Monoclinic Au8MnCu3 from first principles

This crystal was derived from Au2Cu (I4/mmm) by replacing 25% of the Cu by Mn in an ordered pattern.

The DFT code relaxed the cell in r2SCAN, with the DFT code's soft PAW datasets, plane waves to 500 eV, Gaussian smearing of 0.1 eV. A copy was also relaxed with the hybrid HSE06 and PBEsol.

Computing times, on virtual CPUs of a shared AMD EPYC server
Method | k-points | One run
r2SCAN | 6×6×6 | 2.8 min on 2 CPUs
PBEsol | 6×6×6 | 96 s on 2 CPUs
HSE06 | 6×6×6 | 2.4 min on 16 CPUs
HISS | 6×6×6 | 88 s on 16 CPUs
PBEsol+DMFT (w2dynamics) | 6×6×6 | not given
One run is the wall time to compute the 12-atom cell from scratch, at fixed geometry with those k-points, plus any analysis of its bands, orbitals and charges, which differs between methods. DMFT's k-points and times are for primitive cells, which can have fewer atoms, and one run covers its bands and all the iterations of its loop.

The formation energy's elemental references include antiferromagnetic fcc Mn. HSE06 tends to make a metal's bands too wide and its moments too large, so a GGA is often nearer to measurement. The density of states is a broadened average over interpolated bands, and can be 20% or more from the value at the Fermi level itself. Bulk Au8MnCu3 was computed with parallel spins. At its relaxed geometry under PBEsol, the lower of two antiparallel starts ends within 15 meV per magnetic atom, so the true order is left open.

The crystal is monoclinic (C2/m). Its primitive cell in POSCAR format:
Au8MnCu3
1.0
5.787 -0.0079 -0.0067
0.0079 -5.787 0.0067
-1.4382 -1.4382 -5.6905
Mn Cu Au
1 3 8
Direct
0 0 0
0 0.5 0
0.5 0 0
0.5 0.5 0
0.8255 0.1745 0.312
0.8266 0.6709 0.3114
0.3291 0.1734 0.3114
0.3296 0.6704 0.3076
0.1734 0.3291 0.6886
0.1745 0.8255 0.688
0.6704 0.3296 0.6924
0.6709 0.8266 0.6886

Property | r2SCAN | HSE06 | PBEsol
Formation energy (eV/atom) | −0.098 | −0.119 | −0.032
Spin moment per atom (μB) | 0.38 | 0.40 | 0.35
Volume per atom (Å³) | 15.89 | 16.12 | 15.39
Bulk modulus (GPa) | n/a | n/a | 165
Density of states within 0.4 eV of E_F (states/eV per atom) | 0.30 | 0.25 | 0.35
Shear modulus (GPa) | n/a | n/a | 37

It has no band gap in r2SCAN. It has none in HSE06 or HISS either. The machine-learned potential SevenNet-0 disagrees on the shear modulus, giving 18 GPa. Dynamical mean-field theory (PBEsol+DMFT in w2dynamics; U = 6 eV and J = 0.76 eV on Mn d) describes the paramagnet at 600 K. Such results depend on U and J. The paramagnet is a metal whose carriers scatter strongly off the large moments of Mn, so no mass enhancement is given. It has unscreened d moments of up to 3.8 μB.

At 0 K, r2SCAN finds no imaginary vibration at the zone centre.